Trigonal Sr2SeH2 from first principles

The starting structure is a calculated one from the Alexandria database (agm003404447).

Method
Structure relaxed by HSE06 in the program VASP. Also run on that structure: RPA@r2SCAN (VASP). Relaxed separately: r2SCAN (VASP).

Computing times, on virtual CPUs of a shared Intel Xeon server
Method | k-points | One run
HSE06 (VASP) | 6×6×4 | 6.6 min on 8 CPUs
r2SCAN (VASP) | 7×7×4 | 95 s on 1 CPU
r2SCAN+D4 (VASP) | 7×7×4 | 2.6 min on 1 CPU
PBE0-1/3 (VASP) | 4×4×3 | 3.1 min on 2 CPUs
RPA@r2SCAN (VASP) | n/a | 25 min on 8 CPUs
HSE06+BSE (VASP) | 7×7×4 | 11 min on 16 CPUs
One run is the wall time to compute the 5-atom cell from scratch, at fixed geometry with those k-points, plus any analysis of its bands, orbitals and charges, which differs between methods. Semilocal runs correct the energies, forces and stresses of HSE06 (VASP) and PBE0-1/3 (VASP) for a coarse k-mesh, and a single run's time leaves them out. The time of a method with +BSE in its name includes its semilocal bands and screening, but not the run whose gap it borrows. The RPA's time for a cell covers about twenty starts of its program, on the primitive cell and several k-meshes, which count as one run.

The RPA's numerical error is about 5 meV per atom in a crystal with a clear gap and 15 in one without, or at times three times that, so it doesn't resolve smaller differences.

Structure
The crystal is trigonal (P-3m1). Its primitive cell in POSCAR format:
Sr2SeH2
1.0
4.3042 0 0
-2.1521 3.7275 0
0 0 7.0324
H Se Sr
2 1 2
Direct
0.3333 0.6667 0.617
0.6667 0.3333 0.383
0 0 0
0.3333 0.6667 0.2609
0.6667 0.3333 0.7391

Sr has 4 H at 2.50 to 2.63 and 3 Se at 3.09 Å.

Stability
At 0 K, PBEsol in the program Quantum ESPRESSO finds no imaginary vibration at the zone centre.

Properties
Property | HSE06 | r2SCAN | RPA@r2SCAN
Band gap (eV) | 2.68 | 2.14 | n/a
Formation energy (eV/atom) | −1.232 | −1.311 | −1.305
Volume per atom (Å³) | 22.57 | 22.64 | n/a
Harmonic-mean electron mass (m_e) | n/a | 0.578 | n/a
Harmonic-mean hole mass (m_e) | n/a | 0.57 | n/a

In HSE06 the gap is indirect; the valence edge is mainly Se p and H s; the conduction edge is mainly Sr d. PBE0-1/3 typically makes a semiconductor's gap 1.1 eV too wide. The hybrid PBE0-1/3 in the program VASP disagrees on the band gap, giving 3.87 eV. LDA in the program VASP disagrees on the band gap, giving 1.37 eV. Excitons were added by the Bethe-Salpeter equation (HSE06+BSE, in VASP), on r2SCAN bands moved rigidly to the gap of HSE06. The equation's k-mesh and limited bands can put its refractive index 5% off, or 10% near the absorption edge. HSE06's gap is often 1 to 3 eV too narrow in a wide-gap crystal, and about 1 eV in a thin film, which puts the excitons too low by as much, and an index up to 15% too high. In HSE06+BSE, the mean refractive index at 589 nm is 2.35.